Computed properties of BaMg2Zn2 (C2/m)

This crystal was derived from SrMg2Zn2 (C2/m) by replacing Sr by Ba.

PBEsol: plane-wave DFT (our DFT code), gave the structure
HSE06: hybrid DFT (our DFT code), relaxed for itself

Computing times, on virtual CPUs of a shared AMD EPYC server
Method | k-points | One run
PBEsol (our DFT code) | 9×9×7 | 56 s on 1 CPU
LAK (VASP) | 9×9×7 | not given
HSE06 (our DFT code) | 7×7×6 | 72 s on 4 CPUs
One run is the wall time to compute the 5-atom cell from scratch, at fixed geometry with those k-points, plus any analysis of its bands, orbitals and charges, which differs between methods.

PBEsol: This metal's shear constants change too much with the k-mesh or smearing to give. The plasma energy is the unscreened one, from the bands' slopes on the Fermi surface, which was sampled on a fine grid of its own, and not on the k-mesh. It is not the plasmon's energy, which is shifted by transitions between bands. Among metals that have been measured, Drude fits to optical data mostly come within 10% of such values for simple and noble metals. They are up to about 40% lower for transition metals and their compounds, and lower still for strongly correlated ones. The mean over directions is a root mean square. The resistivity is only the part that phonons cause in a perfect, ordered crystal, by the Boltzmann equation with harmonic phonons and no thermal expansion. In tests, half of 74 compounds measured 1.1 to 2 times r2SCAN's value, or 1.2 to 2.1 times PBEsol's, in part from their defects. A quarter measured more, carbides often several times as much, and a few about a third less than was computed. The mean over directions is the inverse of the mean conductivity, and is near a polycrystal's value. HSE06 tends to make a metal's bands too wide and its moments too large, so a GGA is often nearer to measurement.

data_BaMg2Zn2
_symmetry_space_group_name_H-M 'C2/m'
_symmetry_Int_Tables_number 12
_cell_length_a 11.756
_cell_length_b 4.296
_cell_length_c 5.294
_cell_angle_alpha 90
_cell_angle_beta 103.61
_cell_angle_gamma 90
loop_
_atom_site_label
_atom_site_fract_x
_atom_site_fract_y
_atom_site_fract_z
Mg1 0.3446 0 0.4282
Zn1 0.7324 0 0.1176
Ba1 0 0 0

At 0 K, PBEsol finds no imaginary vibration in a supercell of 90 atoms.

Method | Formation energy (eV/atom) | Volume per atom (Å³) | Resistivity from phonons at 300 K (mean over directions), in μΩ cm | Drude plasma energy (mean over directions), in eV
PBEsol | −0.115 | 25.98 | 36.7 | 4.34
HSE06 | −0.120 | 27.87 | n/a | n/a

It has no band gap in PBEsol. It has none in HSE06 either.